Relaxed structures: CuAl2O4

In CuAl2O4, one O atom in 16 was replaced by N, F or S. All runs used one cell of 28 atoms, in which the atoms and the lattice relaxed.

N substituting for O in CuAl2O4 (Fd-3m), 1 in 16, spin-polarized, relaxed in PBEsol:
28
Lattice="-4.0337 -4.0337 0.0231 -4.0477 4.0477 0 0.0229 0.0229 -8.1045" pbc="T T T"
Cu -3.992 0.056 -8.081
O -0.89 0.91 -7.216
O -3.138 3.158 -7.216
Al -3.016 -3.016 -7.072
Al -1.007 -1.007 -7.075
O -2.921 -1.113 -6.942
O -5.161 1.127 -6.942
Cu -2.009 2.039 -6.081
O -2.905 -2.905 -5.159
O -1.11 -1.11 -5.17
Al -3.02 -0.995 -5.046
Al -5.043 1.028 -5.046
O -4.927 -0.879 -4.93
O -3.136 0.911 -4.94
Cu -4.021 -4.021 -4.02
O -3.126 -0.884 -3.141
O -4.932 0.921 -3.141
Al -5.031 -0.984 -3.021
Al -3.018 1.03 -3.04
O -5.144 -2.881 -2.916
O -6.929 -1.097 -2.916
Cu -1.971 -1.971 -1.98
O -5.143 -1.096 -1.11
O -2.908 1.14 -1.143
Al -5.038 -3.001 -1.005
Al -7.048 -0.991 -1.005
O -3.131 -3.131 -0.888
N -0.935 -0.935 -0.927

F substituting for O in CuAl2O4 (Fd-3m), 1 in 16, spin-polarized, relaxed in PBEsol:
28
Lattice="-4.0243 -4.0243 0.0485 -4.0965 4.0965 0 0.0486 0.0486 -8.0949" pbc="T T T"
Cu -3.948 0.149 -7.984
O -0.855 0.921 -7.232
O -3.175 3.242 -7.232
Al -2.965 -2.965 -7.048
Al -0.945 -0.945 -6.958
O -2.837 -1.067 -6.946
O -5.163 1.259 -6.946
Cu -2.052 2.045 -6.103
O -2.863 -2.863 -5.156
O -1.075 -1.075 -5.102
Al -3.016 -0.953 -5.036
Al -5.05 1.08 -5.036
O -4.938 -0.842 -4.937
O -3.145 0.952 -4.916
Cu -3.954 -3.954 -3.952
O -3.159 -0.833 -3.132
O -4.929 0.938 -3.132
Al -5.051 -0.955 -3.022
Al -3.033 1.063 -3.006
O -1.131 1.166 -2.882
O -2.931 2.966 -2.882
Cu -2.232 -2.232 -2.264
O -5.121 -1.024 -1.065
O -2.902 1.194 -1.095
O -3.165 -3.165 -0.863
Al -5.031 -2.892 -0.947
Al -6.988 -0.935 -0.947
F -0.921 -0.921 -0.921

S substituting for O in CuAl2O4 (Fd-3m), 1 in 16, spin-polarized, relaxed in PBEsol:
28
Lattice="-4.0265 -4.0265 0.1217 -4.1459 4.1459 0 0.1216 0.1216 -8.1808" pbc="T T T"
Cu -3.814 0.332 -8.011
O -0.801 0.999 -7.29
O -3.147 3.345 -7.29
Al -2.914 -2.914 -7.033
O -2.832 -1.006 -6.906
Al -0.902 -0.902 -6.947
O -5.152 1.314 -6.906
Cu -2.039 2.107 -6.187
O -2.814 -2.814 -5.125
O -1.008 -1.008 -5.093
Al -2.983 -0.89 -5.042
O -4.931 -0.785 -4.955
Al -5.036 1.162 -5.042
O -3.123 1.023 -4.939
Cu -3.868 -3.868 -3.818
O -3.151 -0.775 -3.166
O -4.921 0.995 -3.166
Al -5.028 -0.882 -3.023
Al -3.009 1.137 -3.04
O -5.125 -2.747 -2.828
O -6.893 -0.979 -2.828
Cu -2.332 -2.332 -2.348
S -1.123 -1.123 -1.102
O -2.883 1.263 -1.134
O -5.093 -0.947 -1.004
Al -5.03 -2.82 -0.893
Al -6.966 -0.884 -0.893
O -3.176 -3.176 -0.786
